Relaxed structures: Ba2TiSnO6

In Ba2TiSnO6, one Sn atom in 4 was replaced by Al or V. All runs used one cell of 40 atoms, in which the atoms and the lattice relaxed.

Ba2TiSnO6 (Fm-3m), relaxed in PBEsol (Quantum ESPRESSO):
{"group": "Fm-3m", "cell": {"a": 8.104}, "sites": [["Ba", "8c", 0.25, 0.25, 0.25], ["O", "24e", 0, 0, 0.2565], ["Sn", "4a", 0, 0, 0], ["Ti", "4b", 0, 0, 0.5]]}

Al substituting for Sn in Ba2TiSnO6 (Fm-3m), 1 in 4, spin-polarized, relaxed in PBEsol (Quantum ESPRESSO):
{"group": "Pm-3m", "cell": {"a": 8.058}, "sites": [["Al", "1b", 0.5, 0.5, 0.5], ["Ba", "8g", 0.2541, 0.2541, 0.2541], ["O", "6e", 0, 0, 0.2441], ["O", "6f", 0.251, 0.5, 0.5], ["O", "12h", 0, 0.257, 0.5], ["Sn", "3d", 0, 0, 0.5], ["Ti", "1a", 0, 0, 0], ["Ti", "3c", 0, 0.5, 0.5]]}

Al substituting for Sn in Ba2TiSnO6 (Fm-3m), 1 in 4, spin-polarized, relaxed in r2SCAN (VASP):
{"group": "Pm-3m", "cell": {"a": 8.085}, "sites": [["Al", "1b", 0.5, 0.5, 0.5], ["Ba", "8g", 0.2539, 0.2539, 0.2539], ["O", "6e", 0, 0, 0.2448], ["O", "6f", 0.2519, 0.5, 0.5], ["O", "12h", 0, 0.2564, 0.5], ["Sn", "3d", 0, 0, 0.5], ["Ti", "1a", 0, 0, 0], ["Ti", "3c", 0, 0.5, 0.5]]}

V substituting for Sn in Ba2TiSnO6 (Fm-3m), 1 in 4, spin-polarized, relaxed in PBEsol (Quantum ESPRESSO):
40
Lattice="-5.7107 -5.7127 -0.0016 -5.7107 5.7127 0.0016 0 -0.0023 -8.0827" pbc="T T T"
Ti -5.716 -0.007 -7.959
O -4.321 -4.313 -7.787
Sn -2.854 -2.855 -7.785
O -7.099 -1.384 -7.762
O -4.334 -1.384 -7.762
O -1.398 -1.39 -7.784
Ti -0.006 0 -7.791
O -7.089 1.373 -7.76
O -4.343 1.373 -7.76
O -1.401 1.4 -7.786
Sn -2.868 2.858 -7.784
O -4.324 4.322 -7.782
Ba -5.716 -2.84 -5.762
Ba -8.556 0.017 -5.751
Ba -2.877 0.017 -5.751
O -0.006 0.004 -5.82
O -8.555 2.843 -5.702
O -2.878 2.843 -5.702
Ba -5.716 2.85 -5.741
O -5.716 -0.062 -5.597
V -5.716 0.1 -3.859
Sn -5.716 -5.706 -3.752
Ti -8.508 -2.781 -3.745
Ti -2.925 -2.781 -3.745
O -7.187 -1.455 -3.727
O -4.246 -1.455 -3.727
O -7.083 1.374 -3.712
O -4.35 1.374 -3.712
O -9.955 1.464 -3.746
O -1.478 1.464 -3.746
O -7.172 4.246 -3.744
O -4.261 4.246 -3.744
Ba -5.716 -2.842 -1.755
Ba -8.562 0.02 -1.763
Ba -2.871 0.02 -1.763
O -8.555 2.847 -1.775
O -2.878 2.847 -1.775
Ba -5.716 2.854 -1.772
O -5.716 -5.705 -1.676
O -5.716 -0.031 -1.704

V substituting for Sn in Ba2TiSnO6 (Fm-3m), 1 in 4, spin-polarized, relaxed in r2SCAN (VASP):
40
Lattice="-5.7331 -5.735 -0.0016 -5.7331 5.735 0.0016 0 -0.0022 -8.1132" pbc="T T T"
Ti -5.739 -0.006 -7.982
O -4.335 -4.327 -7.817
Sn -2.866 -2.866 -7.814
O -7.13 -1.392 -7.794
O -4.348 -1.392 -7.794
O -1.407 -1.399 -7.814
Ti -0.006 0 -7.819
O -7.122 1.383 -7.792
O -4.356 1.383 -7.792
O -1.41 1.408 -7.815
Sn -2.878 2.869 -7.812
O -4.337 4.336 -7.812
Ba -5.739 -2.85 -5.783
Ba -8.59 0.016 -5.774
Ba -2.888 0.016 -5.774
O -0.006 0.004 -5.836
Ba -5.739 2.862 -5.766
O -8.59 2.856 -5.731
O -2.888 2.856 -5.731
O -5.739 -0.058 -5.617
V -5.739 0.105 -3.87
Ti -8.547 -2.797 -3.758
Ti -2.931 -2.797 -3.758
Sn -0.006 0.006 -3.765
O -9.997 1.465 -3.761
O -1.481 1.465 -3.761
O -7.198 4.265 -3.76
O -4.28 4.265 -3.76
O -7.222 -1.469 -3.742
O -4.256 -1.469 -3.742
O -7.119 1.387 -3.727
O -4.359 1.387 -3.727
Ba -5.739 -2.853 -1.762
Ba -8.596 0.019 -1.768
Ba -2.882 0.019 -1.768
O -8.591 2.859 -1.774
Ba -5.739 2.866 -1.774
O -2.887 2.859 -1.774
O -5.739 -5.728 -1.689
O -5.739 -0.027 -1.707
